Crystal record: MgLaPdAg (R3m)

The starting structure is a calculated one from the Alexandria database (agm005212271).

Method
The geometry is from r2SCAN (VASP, 450 eV cutoff) under symmetry constraints. Single-point runs followed with the hybrid HSE06 (VASP). Values from PBEsol (VASP) and the machine-learned potential PET-OMAD-S follow a separate relaxation.

Computing times, on virtual CPUs of a shared Intel Xeon server
Method | k-points | One run
r2SCAN (VASP) | 9×9×9 | not given
r2SCAN (GPAW) | 9×9×9 | 6.7 min on 8 CPUs
PBEsol (VASP) | 9×9×9 | not given
r2SCAN+rVV10 (VASP) | 9×9×9 | not given
OFR2 (VASP) | 9×9×9 | not given
r2SCAN-L (VASP) | 9×9×9 | not given
HSE06 (VASP) | 8×8×8 | not given
PET-OMAD-S | n/a | under 1 s on 1 CPU
One run is the wall time to compute the 4-atom cell from scratch, at fixed geometry with those k-points, plus any analysis of its bands, orbitals and charges, which differs between methods. HSE06 (VASP) takes its exact exchange from every second k-point along each axis.

The Fermi velocity is from interpolated bands, which at times puts it 10 to 20% too low. HSE06 tends to make a metal's bands too wide and its moments too large, so a GGA is often nearer to measurement. The density of states is a broadened average over interpolated bands, and can be 20% or more from the value at the Fermi level itself.

Structure
The crystal is trigonal (R3m). Its primitive cell in POSCAR format:
MgLaPdAg
1.0
2.338 1.3499 4.8454
-2.338 1.3499 4.8454
0 -2.6997 4.8454
Mg Pd Ag La
1 1 1 1
Direct
0.5102 0.5102 0.5102
0.2098 0.2098 0.2098
0.7873 0.7873 0.7873
0.0001 0.0001 0.0001

Stability
At 0 K, local-orbital PBEsol in the program SIESTA finds no imaginary vibration at the zone centre.

Properties
Property | Method and value
Formation energy (eV/atom) | r2SCAN gives −0.529, PBEsol gives −0.489, PET-OMAD-S gives −0.468
Volume per atom (Å³) | r2SCAN gives 22.94, PBEsol gives 22.14, PET-OMAD-S gives 22.48
Bulk modulus (GPa) | PET-OMAD-S gives 58
Density of states at E_F (states/eV per atom) | r2SCAN gives 0.53, HSE06 gives 0.42, PBEsol gives 0.54
Shear modulus (GPa) | PET-OMAD-S gives 21
Debye temperature from elasticity (K) | PET-OMAD-S gives 204
Highest phonon at Γ (cm⁻¹) | PET-OMAD-S gives 254
Mean Fermi velocity (10⁵ m/s) | r2SCAN gives 5.4, HSE06 gives 6.4, PBEsol gives 5.3

It has no band gap in r2SCAN. It has none in HSE06 either.